Crystal record: LaNiCdSi (Cmmm)

This crystal was modelled from LaNiZnSi (Cmmm; itself made from LaNiGa2 by substitution) by replacing Zn by Cd.

We optimised the atoms and lattice with plane-wave PBE, keeping the symmetry. For comparison we relaxed it with the machine-learned potential SevenNet-0 and r2SCAN.

Computing times, on virtual CPUs of a shared Intel Xeon (Granite Rapids) server
Method | k-points | One run
PBE | 9×9×9 | 2.6 min on 2 CPUs
r2SCAN | 9×9×9 | 2.7 min on 2 CPUs
SevenNet-0 | n/a | under 1 s on 1 CPU
One run is the wall time to compute the 8-atom cell from scratch, at fixed geometry with those k-points, plus any analysis of its bands, orbitals and charges, which differs between methods.

The density of states is a broadened average over interpolated bands, and can be 20% or more from the value at the Fermi level itself. The properties listed below are for a state with no moment on Ni.

The crystal is orthorhombic (Cmmm). Its primitive cell in fractional coordinates:
a, b, c = 4.166, 4.408, 9.282 Å; α, β, γ = 90°, 77.03°, 90°
Si 0.7126 0.5 0.5747
Si 0.2874 0.5 0.4253
Ni 0.5883 0.5 0.8233
Ni 0.4117 0.5 0.1767
Cd 0.5 0 0
Cd 0 0.5 0
La 0.845 0 0.3101
La 0.155 0 0.6899

Property | PBE | SevenNet-0 | r2SCAN
Formation energy (eV/atom) | −0.496 | −0.514 | −0.518
Volume per atom (Å³) | 20.76 | 20.84 | 20.50
Bulk modulus (GPa) | n/a | 77 | n/a
Density of states at E_F (states/eV per atom) | 0.72 | n/a | 0.63

It has no band gap in PBE, and the states at the Fermi level are mainly La d and Ni d.

At 0 K, SevenNet-0 finds no imaginary vibration in a supercell of 32 atoms.